Relaxed structures: K3TaSeTe3

In K3TaSeTe3, one Ta atom in 4 was replaced by Ti, Nb or Sn. All runs used one cell of 32 atoms, in which the atoms and the lattice relaxed.

K3TaSeTe3 (R3m), relaxed in r2SCAN:
{"group": "R3m", "cell": {"a": 12.21, "c": 7.08}, "sites": [["K", "9b", 0.026, 0.513, 0.6628], ["Se", "3a", 0, 0, 0.9568], ["Ta", "3a", 0, 0, 0.6223], ["Te", "9b", 0.0965, 0.5482, 0.1717]]}

K3TaSeTe3 (R3m), relaxed in r2SCAN+SOC:
{"group": "R3m", "cell": {"a": 12.208, "c": 7.081}, "sites": [["K", "9b", 0.026, 0.513, 0.6628], ["Se", "3a", 0, 0, 0.957], ["Ta", "3a", 0, 0, 0.6224], ["Te", "9b", 0.0964, 0.5482, 0.1717]]}

Ti substituting for Ta in K3TaSeTe3 (R3m), 1 in 4, relaxed in r2SCAN:
{"group": "R3m", "cell": {"a": 12.164, "c": 28.369}, "sites": [["K", "9b", 0.0237, 0.5119, 0.1657], ["K", "9b", 0.0255, 0.5128, 0.4161], ["K", "9b", 0.0272, 0.5136, 0.9152], ["K", "9b", 0.0289, 0.5144, 0.6649], ["Se", "3a", 0, 0, 0.2392], ["Se", "3a", 0, 0, 0.4892], ["Se", "3a", 0, 0, 0.7389], ["Se", "3a", 0, 0, 0.9891], ["Ta", "3a", 0, 0, 0.1558], ["Ta", "3a", 0, 0, 0.4057], ["Ta", "3a", 0, 0, 0.6555], ["Te", "9b", 0.0956, 0.5478, 0.5432], ["Te", "9b", 0.0956, 0.5478, 0.2929], ["Te", "9b", 0.0957, 0.5479, 0.043], ["Te", "9b", 0.0958, 0.5479, 0.7932], ["Ti", "3a", 0, 0, 0.9065]]}

Ti substituting for Ta in K3TaSeTe3 (R3m), 1 in 4, relaxed in PBEsol:
{"group": "R3m", "cell": {"a": 11.934, "c": 28.012}, "sites": [["K", "9b", 0.0217, 0.5109, 0.1653], ["K", "9b", 0.0237, 0.5119, 0.4156], ["K", "9b", 0.0253, 0.5127, 0.9146], ["K", "9b", 0.0271, 0.5135, 0.6644], ["Se", "3a", 0, 0, 0.2403], ["Se", "3a", 0, 0, 0.4904], ["Se", "3a", 0, 0, 0.7402], ["Se", "3a", 0, 0, 0.99], ["Ta", "3a", 0, 0, 0.1559], ["Ta", "3a", 0, 0, 0.406], ["Ta", "3a", 0, 0, 0.6557], ["Te", "9b", 0.0918, 0.5459, 0.293], ["Te", "9b", 0.092, 0.546, 0.7932], ["Te", "9b", 0.092, 0.546, 0.0431], ["Te", "9b", 0.0921, 0.5461, 0.5434], ["Ti", "3a", 0, 0, 0.9066]]}

Ti substituting for Ta in K3TaSeTe3 (R3m), 1 in 4, relaxed in HSE06:
{"group": "R3m", "cell": {"a": 12.25, "c": 28.433}, "sites": [["K", "9b", 0.0245, 0.5122, 0.1659], ["K", "9b", 0.0263, 0.5131, 0.4166], ["K", "9b", 0.0279, 0.5139, 0.9155], ["K", "9b", 0.0298, 0.5149, 0.665], ["Se", "3a", 0, 0, 0.2387], ["Se", "3a", 0, 0, 0.4885], ["Se", "3a", 0, 0, 0.7383], ["Se", "3a", 0, 0, 0.9881], ["Ta", "3a", 0, 0, 0.1557], ["Ta", "3a", 0, 0, 0.4054], ["Ta", "3a", 0, 0, 0.6553], ["Te", "9b", 0.0978, 0.5489, 0.2929], ["Te", "9b", 0.0979, 0.5489, 0.043], ["Te", "9b", 0.098, 0.549, 0.7934], ["Te", "9b", 0.0983, 0.5492, 0.5432], ["Ti", "3a", 0, 0, 0.9063]]}

Nb substituting for Ta in K3TaSeTe3 (R3m), 1 in 4, relaxed in r2SCAN:
{"group": "R3m", "cell": {"a": 12.212, "c": 28.311}, "sites": [["K", "9b", 0.0259, 0.5129, 0.6657], ["K", "9b", 0.026, 0.513, 0.1657], ["K", "9b", 0.026, 0.513, 0.4157], ["K", "9b", 0.0261, 0.513, 0.9157], ["Nb", "3a", 0, 0, 0.9056], ["Se", "3a", 0, 0, 0.2392], ["Se", "3a", 0, 0, 0.4892], ["Se", "3a", 0, 0, 0.7392], ["Se", "3a", 0, 0, 0.9894], ["Ta", "3a", 0, 0, 0.1555], ["Ta", "3a", 0, 0, 0.4056], ["Ta", "3a", 0, 0, 0.6555], ["Te", "9b", 0.0958, 0.5479, 0.5429], ["Te", "9b", 0.0965, 0.5482, 0.2929], ["Te", "9b", 0.0965, 0.5483, 0.7929], ["Te", "9b", 0.0965, 0.5483, 0.0429]]}

Nb substituting for Ta in K3TaSeTe3 (R3m), 1 in 4, relaxed in PBEsol:
{"group": "R3m", "cell": {"a": 11.996, "c": 27.937}, "sites": [["K", "9b", 0.0244, 0.5122, 0.1653], ["K", "9b", 0.0245, 0.5122, 0.6653], ["K", "9b", 0.0245, 0.5123, 0.4153], ["K", "9b", 0.0246, 0.5123, 0.9153], ["Nb", "3a", 0, 0, 0.9058], ["Se", "3a", 0, 0, 0.2404], ["Se", "3a", 0, 0, 0.4904], ["Se", "3a", 0, 0, 0.7404], ["Se", "3a", 0, 0, 0.9905], ["Ta", "3a", 0, 0, 0.1557], ["Ta", "3a", 0, 0, 0.4058], ["Ta", "3a", 0, 0, 0.6557], ["Te", "9b", 0.0926, 0.5463, 0.5429], ["Te", "9b", 0.093, 0.5465, 0.2929], ["Te", "9b", 0.093, 0.5465, 0.7929], ["Te", "9b", 0.093, 0.5465, 0.0429]]}

Nb substituting for Ta in K3TaSeTe3 (R3m), 1 in 4, relaxed in HSE06:
{"group": "R3m", "cell": {"a": 12.306, "c": 28.36}, "sites": [["K", "9b", 0.0264, 0.5132, 0.666], ["K", "9b", 0.0265, 0.5132, 0.166], ["K", "9b", 0.0266, 0.5133, 0.916], ["K", "9b", 0.0266, 0.5133, 0.4161], ["Nb", "3a", 0, 0, 0.9053], ["Se", "3a", 0, 0, 0.2385], ["Se", "3a", 0, 0, 0.4886], ["Se", "3a", 0, 0, 0.7386], ["Se", "3a", 0, 0, 0.9885], ["Ta", "3a", 0, 0, 0.1553], ["Ta", "3a", 0, 0, 0.4053], ["Ta", "3a", 0, 0, 0.6553], ["Te", "9b", 0.0987, 0.5493, 0.543], ["Te", "9b", 0.0987, 0.5494, 0.2929], ["Te", "9b", 0.0988, 0.5494, 0.7929], ["Te", "9b", 0.0988, 0.5494, 0.0429]]}

Sn substituting for Ta in K3TaSeTe3 (R3m), 1 in 4, relaxed in r2SCAN:
{"group": "R3m", "cell": {"a": 12.124, "c": 28.511}, "sites": [["K", "9b", 0.0221, 0.5111, 0.1656], ["K", "9b", 0.023, 0.5115, 0.414], ["K", "9b", 0.0261, 0.5131, 0.9155], ["K", "9b", 0.0282, 0.5141, 0.6639], ["Se", "3a", 0, 0, 0.2398], ["Se", "3a", 0, 0, 0.4893], ["Se", "3a", 0, 0, 0.7382], ["Se", "3a", 0, 0, 0.9969], ["Sn", "3a", 0, 0, 0.9079], ["Ta", "3a", 0, 0, 0.1567], ["Ta", "3a", 0, 0, 0.4062], ["Ta", "3a", 0, 0, 0.6551], ["Te", "9b", 0.083, 0.5415, 0.5417], ["Te", "9b", 0.0951, 0.5476, 0.0436], ["Te", "9b", 0.0952, 0.5476, 0.2924], ["Te", "9b", 0.0953, 0.5477, 0.7942]]}

Sn substituting for Ta in K3TaSeTe3 (R3m), 1 in 4, relaxed in PBEsol:
{"group": "R3m", "cell": {"a": 11.884, "c": 28.168}, "sites": [["K", "9b", 0.0198, 0.5099, 0.1651], ["K", "9b", 0.0206, 0.5103, 0.4133], ["K", "9b", 0.024, 0.512, 0.9149], ["K", "9b", 0.026, 0.513, 0.6631], ["Se", "3a", 0, 0, 0.2412], ["Se", "3a", 0, 0, 0.4905], ["Se", "3a", 0, 0, 0.7393], ["Se", "3a", 0, 0, 0.9989], ["Sn", "3a", 0, 0, 0.9084], ["Ta", "3a", 0, 0, 0.1573], ["Ta", "3a", 0, 0, 0.4065], ["Ta", "3a", 0, 0, 0.6553], ["Te", "9b", 0.078, 0.539, 0.5416], ["Te", "9b", 0.0912, 0.5456, 0.0437], ["Te", "9b", 0.0913, 0.5456, 0.2924], ["Te", "9b", 0.0916, 0.5458, 0.7944]]}

Sn substituting for Ta in K3TaSeTe3 (R3m), 1 in 4, relaxed in r2SCAN+SOC:
{"group": "R3m", "cell": {"a": 12.122, "c": 28.519}, "sites": [["K", "9b", 0.0223, 0.5112, 0.1656], ["K", "9b", 0.0229, 0.5115, 0.4138], ["K", "9b", 0.0259, 0.513, 0.9156], ["K", "9b", 0.0281, 0.514, 0.6639], ["Se", "3a", 0, 0, 0.24], ["Se", "3a", 0, 0, 0.4892], ["Se", "3a", 0, 0, 0.7382], ["Se", "3a", 0, 0, 0.997], ["Sn", "3a", 0, 0, 0.9081], ["Ta", "3a", 0, 0, 0.157], ["Ta", "3a", 0, 0, 0.4061], ["Ta", "3a", 0, 0, 0.655], ["Te", "9b", 0.0826, 0.5413, 0.5416], ["Te", "9b", 0.095, 0.5475, 0.0435], ["Te", "9b", 0.0952, 0.5476, 0.2924], ["Te", "9b", 0.0954, 0.5477, 0.7944]]}

Sn substituting for Ta in K3TaSeTe3 (R3m), 1 in 4, relaxed in HSE06:
{"group": "R3m", "cell": {"a": 12.208, "c": 28.598}, "sites": [["K", "9b", 0.0225, 0.5112, 0.166], ["K", "9b", 0.0239, 0.512, 0.4147], ["K", "9b", 0.0267, 0.5133, 0.9156], ["K", "9b", 0.0295, 0.5147, 0.6638], ["Se", "3a", 0, 0, 0.2392], ["Se", "3a", 0, 0, 0.4886], ["Se", "3a", 0, 0, 0.7378], ["Se", "3a", 0, 0, 0.9954], ["Sn", "3a", 0, 0, 0.9069], ["Ta", "3a", 0, 0, 0.1566], ["Ta", "3a", 0, 0, 0.406], ["Ta", "3a", 0, 0, 0.6552], ["Te", "9b", 0.0854, 0.5427, 0.5415], ["Te", "9b", 0.0973, 0.5486, 0.0436], ["Te", "9b", 0.0974, 0.5487, 0.2928], ["Te", "9b", 0.0975, 0.5488, 0.7943]]}
